NiAg2Cu2Ir2 (P1)

This crystal was modelled from NiAg2Cu4 (Cm; itself made from Cu by substitution) by replacing 50% of the Cu by Ir in an ordered pattern, then rearranging the Ir and Cu atoms into a pattern of space group P1.

Structure relaxed by r2SCAN in our DFT code. Also run on that structure: the hybrid HSE06 (our DFT code). Relaxed separately: PBEsol (our DFT code).

Computing times, on virtual CPUs of a shared AMD EPYC server
Method | k-points | One run
r2SCAN (our DFT code) | 8×6×6 | 5.7 min on 4 CPUs
r2SCAN (VASP) | 8×6×6 | not given
PBEsol (our DFT code) | 8×6×6 | 3.4 min on 8 CPUs
r2SCAN+rVV10 (our DFT code) | 8×6×6 | 2.4 min on 4 CPUs
HSE06 (our DFT code) | 8×6×6 | 6.9 min on 16 CPUs
HSE12s (our DFT code) | 8×6×6 | 6.9 min on 16 CPUs
One run is the wall time to compute the 14-atom cell from scratch, at fixed geometry with those k-points, plus any analysis of its bands, orbitals and charges, which differs between methods.

The properties listed below are for a state with no moment on Ni. HSE06 tends to make a metal's bands too wide and its moments too large, so a GGA is often nearer to measurement. The density of states is a broadened average over interpolated bands, and can be 20% or more from the value at the Fermi level itself.

Formation energy (eV/atom): r2SCAN gives 0.331, PBEsol gives 0.321
Volume per atom (Å³): r2SCAN gives 13.85, PBEsol gives 13.59
Density of states within 0.4 eV of E_F (states/eV per atom): r2SCAN gives 1.01, HSE06 gives 0.55, PBEsol gives 1.11

It has no band gap in r2SCAN, and the states at the Fermi level are mainly Ir d and Ni d. It has none in HSE06 or HSE12s either.

At 0 K, the machine-learned potential MACE-MPA-0 finds no imaginary vibration in a supercell of 28 atoms. In r2SCAN another ordering, of space group P1, lies 80 meV/atom lower.

Triclinic, P1 (No. 1), with a = 4.753 Å, b = 7.063 Å, c = 7.095 Å, α = 116.1°, β = 94.7°, γ = 109.7°
Ni (0.694, 0.716, 0.140), (0.726, 0.214, 0.642)
Cu (0.988, 0.996, 0.993), (0.992, 0.502, 0.500), (0.290, 0.790, 0.371), (0.847, 0.353, 0.070)
Ir (0.590, 0.570, 0.716), (0.610, 0.078, 0.230), (0.274, 0.283, 0.837), (0.854, 0.859, 0.574)
Ag (0.138, 0.650, 0.952), (0.155, 0.131, 0.413), (0.416, 0.426, 0.269), (0.425, 0.932, 0.793)